Computed properties of TaNbNi10 (P-1)

TaNbNi10 was derived from TaNi5 (C2/m) by replacing 50% of the Ta by Nb in an ordered pattern.

Method
We optimised the atoms and lattice with plane-wave r2SCAN in VASP, keeping the symmetry. For comparison we relaxed it with PBEsol (VASP) and the machine-learned potential PET-OMat-S.

Computing times, on virtual CPUs of a shared Intel Xeon server
Method | k-points | One run
r2SCAN (VASP) | 7×6×5 | 2.8 min on 16 CPUs
PBEsol (VASP) | 7×6×5 | 2.8 min on 4 CPUs
MS0 (VASP) | 7×6×5 | 7.8 min on 8 CPUs
PET-OMat-S | n/a | under 1 s on 1 CPU
One run is the wall time to compute the 12-atom cell from scratch, at fixed geometry with those k-points, plus any analysis of its bands, orbitals and charges, which differs between methods.

The properties listed below are for a state with no moment on Ni. The density of states is a broadened average over interpolated bands, and can be 20% or more from the value at the Fermi level itself.

Structure
The crystal is triclinic (P-1). Its primitive cell in POSCAR format:
TaNbNi10
1.0
4.0383 -1.7729 -0.0087
2.3743 1.7734 4.8181
-1.6644 -3.5464 4.8266
Ni Nb Ta
10 1 1
Direct
0.7499 0.2501 0.2501
0.2501 0.7499 0.7499
0.165 0.4956 0.1651
0.6649 0.9959 0.6651
0.835 0.5044 0.8349
0.3351 0.0041 0.3349
0.4151 0.2575 0.921
0.915 0.7573 0.4214
0.5849 0.7425 0.079
0.085 0.2427 0.5786
0 0 0
0.5 0.5 0.5

Properties
Method | Formation energy (eV/atom) | Volume per atom (Å³) | Bulk modulus (GPa) | Density of states within 0.4 eV of E_F (states/eV per atom)
r2SCAN | −0.179 | 11.51 | n/a | 0.90
PBEsol | −0.233 | 11.38 | n/a | 0.94
PET-OMat-S | −0.204 | 11.83 | 201 | n/a

It has no band gap in r2SCAN, and the states at the Fermi level are mainly Ni d.

Stability
At 0 K, PET-OMat-S finds no imaginary vibration in a supercell of 24 atoms.